Pt2GeSn (Pmmn)

The starting structure is a calculated one from the Alexandria database (agm002373808).

How was it computed?
r2SCAN: meta-GGA DFT (our DFT code), gave the structure
PBEsol: plane-wave DFT (our DFT code), relaxed for itself
SevenNet-l3i5: machine-learned potential, relaxed for itself

Computing times, on virtual CPUs of a shared AMD EPYC server
Method | k-points | One run
r2SCAN (our DFT code) | 10×7×6 | 1.8 min on 1 CPU
r2SCAN (VASP) | 10×7×6 | not given
PBEsol (our DFT code) | 10×7×6 | 52 s on 1 CPU
v2-sregTM (VASP) | 10×7×6 | not given
r2SCAN+rVV10 (VASP) | 10×7×6 | not given
HSE06 (our DFT code) | 10×7×6 | 1.8 min on 12 CPUs
SevenNet-l3i5 | n/a | under 1 s on 1 CPU
One run is the wall time to compute the 8-atom cell from scratch, at fixed geometry with those k-points, plus any analysis of its bands, orbitals and charges, which differs between methods.

The density of states is a broadened average over interpolated bands, and can be 20% or more from the value at the Fermi level itself.

Where are the atoms?
The crystal is orthorhombic (Pmmn). Its primitive cell in extended XYZ format, in Å:
8
Lattice="3.9842 0 0.0208 0 5.4304 0 -0.036 0 6.899" pbc="T T T"
Ge 2.985 1.358 0.6
Ge 0.963 4.073 6.32
Sn 0.975 1.358 4.024
Sn 2.973 4.073 2.896
Pt 0.988 0.015 1.58
Pt 2.96 5.415 5.339
Pt 2.96 2.73 5.339
Pt 0.988 2.7 1.58

What does the calculation predict?
Property | Method and value
Formation energy (eV/atom) | r2SCAN gives −0.518, PBEsol gives −0.527, SevenNet-l3i5 gives −0.515
Volume per atom (Å³) | r2SCAN gives 18.66, PBEsol gives 18.43, SevenNet-l3i5 gives 19.31
Bulk modulus (GPa) | PBEsol gives 156, SevenNet-l3i5 gives 123
Density of states at E_F (states/eV per atom) | r2SCAN gives 0.34, PBEsol gives 0.36
Shear modulus (GPa) | PBEsol gives 49, SevenNet-l3i5 gives 24
Debye temperature from elasticity (K) | PBEsol gives 246, SevenNet-l3i5 gives 174
Highest phonon at Γ (cm⁻¹) | PBEsol gives 221, SevenNet-l3i5 gives 199

It has no band gap in r2SCAN. It has none in HSE06 either. Local-orbital optB88-vdW in the program CP2K disagrees on the formation energy, giving −0.377 eV/atom.

What is known of its stability?
At 0 K, PBEsol finds no imaginary vibration at the zone centre.